Relaxed structures: LaTi2BiO6

In LaTi2BiO6, one O atom in 18 (3-fold site) was replaced by N or Cl. All runs used one cell of 30 atoms, in which the atoms and the lattice relaxed.

LaTi2BiO6 (R32), relaxed in r2SCAN (VASP):
{"group": "R32", "cell": {"a": 5.691, "c": 13.078}, "sites": [["Bi", "3a", 0, 0, 0], ["La", "3b", 0, 0, 0.5], ["O", "9d", 0, 0.4282, 0], ["O", "9e", 0, 0.572, 0.5], ["Ti", "6c", 0, 0, 0.2455]]}

N substituting for O (3-fold site) in LaTi2BiO6 (R32), 1 in 18, relaxed in r2SCAN (VASP):
30
Lattice="2.8716 -4.9075 0.041 2.8142 4.8743 0 0.0938 -0.0541 13.2057" pbc="T T T"
O 2.429 -0.032 0.044
O 1.605 2.78 0
Bi 2.806 4.861 0
Ti 2.834 1.614 1.164
O 3.228 3.288 2.141
La 2.841 -1.647 2.239
O 4.097 0.459 2.16
O 1.207 1.156 2.197
Ti 5.659 -0.03 3.282
O 4.42 -1.181 4.337
O 2.442 -3.285 4.444
O 1.562 -0.459 4.438
Bi 2.764 1.559 4.57
Ti 2.926 -1.694 5.587
O 3.301 0.035 6.51
N 1.308 2.157 6.603
La 2.85 4.828 6.603
O 1.345 -2.086 6.737
Ti 2.849 1.6 7.659
Bi 2.933 -1.788 8.677
O 1.714 0.385 8.802
O 4.601 1.036 8.808
O 2.547 3.15 8.909
Ti 0.11 -0.076 9.965
O 3.363 -3.338 11.05
La 2.933 1.55 11.008
O 1.314 -1.184 11.086
O 4.199 -0.522 11.106
Ti 2.946 -1.7 12.083
O 4.537 2 13.202

N substituting for O (3-fold site) in LaTi2BiO6 (R32), 1 in 18, relaxed in PBEsol (VASP):
30
Lattice="2.8524 -4.8752 0.0423 2.7959 4.8426 0 0.0969 -0.056 13.1228" pbc="T T T"
O 1.584 2.743 0
Bi 2.791 4.835 0
O 2.418 -0.042 0.057
Ti 2.814 1.607 1.154
O 3.204 3.269 2.122
La 2.823 -1.628 2.225
O 4.064 0.475 2.164
O 1.212 1.157 2.205
Ti 5.623 -0.027 3.264
O 4.385 -1.176 4.302
O 2.429 -3.274 4.425
O 1.551 -0.477 4.406
Bi 2.746 1.563 4.524
Ti 2.902 -1.684 5.546
O 3.274 0.029 6.475
N 1.304 2.147 6.561
La 2.835 4.799 6.561
O 1.338 -2.082 6.691
Ti 2.836 1.583 7.619
Bi 2.93 -1.772 8.641
O 1.696 0.378 8.74
O 4.557 1.016 8.76
O 2.534 3.121 8.863
Ti 0.114 -0.075 9.901
La 2.923 1.542 10.941
O 3.345 -3.303 10.96
O 1.329 -1.174 11.001
O 4.178 -0.522 11.043
Ti 2.934 -1.69 12.011
O 4.499 1.984 13.108

Cl substituting for O (3-fold site) in LaTi2BiO6 (R32), 1 in 18, relaxed in r2SCAN (VASP):
30
Lattice="2.9817 -4.9825 0.0376 2.8241 4.8915 0 0.0857 -0.0495 13.5209" pbc="T T T"
Bi 0.011 0.019 0
O 1.635 2.832 0
O 1.705 -2.747 0.088
Ti 2.933 1.518 1.267
O 4.352 0.247 1.905
La 3.011 -1.745 2.034
O 1.132 1.048 2.033
O 3.212 3.23 2.357
Ti 5.73 -0.048 3.378
O 2.463 -3.06 4.141
Bi 3.017 1.608 4.117
O 4.25 -0.827 4.422
O 1.331 -0.337 4.647
Ti 2.656 -1.445 5.52
O 3.208 -0.081 6.794
Cl 1.203 1.985 6.76
O 4.217 2.598 6.764
La 2.613 4.426 6.76
Ti 3.313 1.437 8.038
O 4.935 0.844 8.911
O 3.05 3.126 9.136
Bi 2.952 -1.615 9.441
O 2.01 0.463 9.418
Ti 0.161 -0.093 10.181
O 4.259 -0.636 11.201
O 3.409 -3.527 11.525
La 2.875 1.595 11.524
O 1.105 -1.14 11.654
Ti 2.916 -1.732 12.292
O 2.66 -0.037 13.471

Cl substituting for O (3-fold site) in LaTi2BiO6 (R32), 1 in 18, relaxed in PBEsol (VASP):
30
Lattice="2.9374 -4.9341 0.0395 2.8044 4.8573 0 0.0895 -0.0517 13.4582" pbc="T T T"
Bi 0.021 0.036 0
O 1.615 2.798 0
O 1.683 -2.693 0.099
Ti 2.894 1.543 1.234
O 4.276 0.295 1.926
La 2.955 -1.704 2.046
O 1.142 1.031 2.035
O 3.17 3.208 2.351
Ti 5.659 -0.025 3.364
O 2.437 -3.026 4.124
Bi 2.955 1.62 4.146
O 4.204 -0.834 4.414
O 1.322 -0.319 4.626
Ti 2.621 -1.444 5.484
Cl 1.187 1.953 6.729
O 4.172 2.552 6.726
La 2.584 4.372 6.729
O 3.15 -0.097 6.772
Ti 3.27 1.419 8.014
O 4.894 0.857 8.872
O 3.008 3.095 9.084
Bi 2.953 -1.616 9.352
O 1.992 0.469 9.374
Ti 0.176 -0.097 10.133
O 4.221 -0.637 11.146
O 3.349 -3.482 11.463
La 2.878 1.578 11.452
O 1.145 -1.135 11.572
Ti 2.916 -1.708 12.264
O 2.658 -0.017 13.398
